GeSn2N4 (I-42d)

This crystal was modelled from GeSi2N4 (I-42d; itself made from Si3N4 by substitution) by replacing Si by Sn.

Method
Structure relaxed by PBE in our DFT code. Also run on that structure: the hybrid PBE0@PBE (GPAW). Relaxed separately: the machine-learned potential PET-MAD-S 1.6.

Computing times, on virtual CPUs of a shared Intel Xeon (Granite Rapids) server
Method | k-points | One run
PBE (our DFT code) | 5×5×5 | 67 s on 1 CPU
PBE0@PBE (GPAW) | 3×3×3 | not given
PET-MAD-S 1.6 | n/a | under 1 s on 1 CPU
One run is the wall time to compute the 14-atom cell from scratch, at fixed geometry with those k-points, plus any analysis of its bands, orbitals and charges, which differs between methods.

The hardness isn't simulated, but is estimated as 0.151 times the shear modulus, by Teter's empirical rule. In tests on known covalent crystals, that was typically within 20% of the measured hardness, and at times 50% off. It leaves out the hardening of real samples by alloying, dopants and other defects.

Structure
Tetragonal, I-42d (No. 122), with a = 7.387 Å, c = 7.110 Å
N 16e (0.219, 0.002, 0.133)
Sn 8d (1/4, 0.157, 0.375)
Ge 4a (0, 0, 0)

Sn has 4 N at 2.07 to 2.08 Å; Ge has 4 N at 1.87 Å.

Properties
Band gap (eV): PBE gives 0.34, PBE0@PBE gives 2.02
Formation energy (eV/atom): PBE gives 0.272, PET-MAD-S 1.6 gives 0.097
Volume per atom (Å³): PBE gives 13.86, PET-MAD-S 1.6 gives 13.61
Bulk modulus (GPa): PBE gives 85, PET-MAD-S 1.6 gives 111
Vickers hardness estimate (GPa): PBE gives 7.7, PET-MAD-S 1.6 gives 9.4
Harmonic-mean electron mass (m_e): PBE gives 0.086
Shear modulus (GPa): PBE gives 51, PET-MAD-S 1.6 gives 63

In PBE the gap is indirect; the valence edge is mainly N p; the conduction edge is mainly Sn s, N s and N p.

Stability
At 0 K, PBE finds no imaginary vibration at the zone centre. In PBE it is unstable against its elements.